Nb2VTiN4 (P-3m1)

This crystal was built from Nb2VMoN4 (P-3m1; itself made from MoN by substitution) by replacing Mo by Ti.

Method
We optimised the atoms and lattice with plane-wave PBEsol in VASP, keeping the symmetry. For comparison we relaxed it with the machine-learned potential PET-OMat-S.

Computing times, on virtual CPUs of a shared server
Method | k-points | One run
PBEsol (VASP) | 16×16×4 | 2.4 min on 6 CPUs
PET-OMat-S | n/a | under 1 s on 1 CPU
One run is the wall time to compute the 8-atom cell from scratch, at fixed geometry with those k-points, plus any analysis of its bands, orbitals and charges, which differs between methods.

The density of states is a broadened average over interpolated bands, and can be 20% or more from the value at the Fermi level itself. The spins were started parallel, and another order may lie lower.

Properties
Property | PBEsol | PET-OMat-S
Formation energy (eV/atom) | −1.371 | −1.190
Spin moment per atom (μB) | 0.04 | n/a
Volume per atom (Å³) | 9.90 | 10.27
Bulk modulus (GPa) | n/a | 292
Density of states at E_F (states/eV per atom) | 0.59 | n/a

It has no band gap in PBEsol, and the states at the Fermi level are mainly V d, Ti d and Nb d.

Stability
At 0 K, PET-OMat-S finds it unstable, with imaginary vibration in a supercell of 32 atoms (down to 153i cm⁻¹).

Structure
The crystal is trigonal (P-3m1). Its primitive cell in POSCAR format:
Nb2VTiN4
1.0
0 2.503 1.4451
0 -2.503 1.4451
10.9431 0 0
N V Nb Ti
4 1 2 1
Direct
0.3333 0.6667 0.3829
0.6667 0.3333 0.6171
0.6667 0.3333 0.8776
0.3333 0.6667 0.1224
0 0 0.5
0 0 0.2524
0 0 0.7476
0 0 0